Crystal record: TiTaFeCo (F-43m)

The starting structure is a calculated one from the Alexandria database (agm001294149).

The geometry is from PBEsol (VASP, 450 eV cutoff) under symmetry constraints. Single-point runs followed with r2SCAN+SOC (VASP). Values from the machine-learned potential MACE-MPA-0 follow a separate relaxation.

Computing times, on virtual CPUs of a shared AMD EPYC server
Method | k-points | One run
PBEsol (VASP) | 10×10×10 | not given
r2SCAN+SOC (VASP) | 10×10×10 | not given
r2SCAN (our DFT code) | 10×10×10 | 42 s on 1 CPU
mBEEF (VASP) | 10×10×10 | not given
HSE06 (VASP) | 8×8×8 | not given
MACE-MPA-0 | n/a | under 1 s on 1 CPU
PBEsol+DMFT (w2dynamics) | 16×16×16 | not given
One run is the wall time to compute the 4-atom cell from scratch, at fixed geometry with those k-points, plus any analysis of its bands, orbitals and charges, which differs between methods. HSE06 (VASP) takes its exact exchange from every second k-point along each axis. DMFT's k-points and times are for primitive cells, which can have fewer atoms, and one run covers its bands and all the iterations of its loop.

The orbital moments come from the runs for the magnetic anisotropy, which add spin-orbit coupling to each method's collinear density on a finer k-mesh than the one listed (in the first method, 13×13×13), with the spins along a cube axis. The element is Co. Such a moment is a mean over its atoms, is positive along an atom's spin, and counts only what lies near the atom, in a way that differs between programs. In tests, PBEsol's were about right for Ni, but 25 to 40% below the measured ones for Fe and Co. The spins were started parallel, and another order may lie lower.

data_TiTaFeCo
_symmetry_space_group_name_H-M 'F-43m'
_symmetry_Int_Tables_number 216
_cell_length_a 5.967
_cell_length_b 5.967
_cell_length_c 5.967
_cell_angle_alpha 90
_cell_angle_beta 90
_cell_angle_gamma 90
loop_
_atom_site_label
_atom_site_fract_x
_atom_site_fract_y
_atom_site_fract_z
Ti1 0 0 0
Fe1 0.25 0.25 0.25
Co1 0.25 0.25 0.75
Ta1 0 0 0.5

Property | Method and value
Formation energy (eV/atom) | PBEsol gives −0.293, MACE-MPA-0 gives −0.257
Spin moment per atom (μB) | PBEsol gives 0.43, r2SCAN+SOC gives 0.46
Volume per atom (Å³) | PBEsol gives 13.28, MACE-MPA-0 gives 13.82
Orbital moment of the most magnetic element (μB) | PBEsol gives 0.057

It has no band gap in PBEsol, and the states at the Fermi level are mainly Fe d, Co d and Ti d. The hybrid HSE06 in our DFT code has no result, as its electronic state failed the program's own checks. Dynamical mean-field theory (PBEsol+DMFT in w2dynamics; U = 7.3 eV and J = 0.88 eV on Co d; U = 6.6 eV and J = 0.82 eV on Fe d; U = 3.7 eV and J = 0.57 eV on Ti d) describes the paramagnet at 600 K. Such results depend on U and J. The paramagnet is a metal whose quasiparticles are damped, so its mass enhancement is rough. It has a mass enhancement of 1.8 and no large unscreened d moment.

At 0 K, PBEsol finds no imaginary vibration at the zone centre.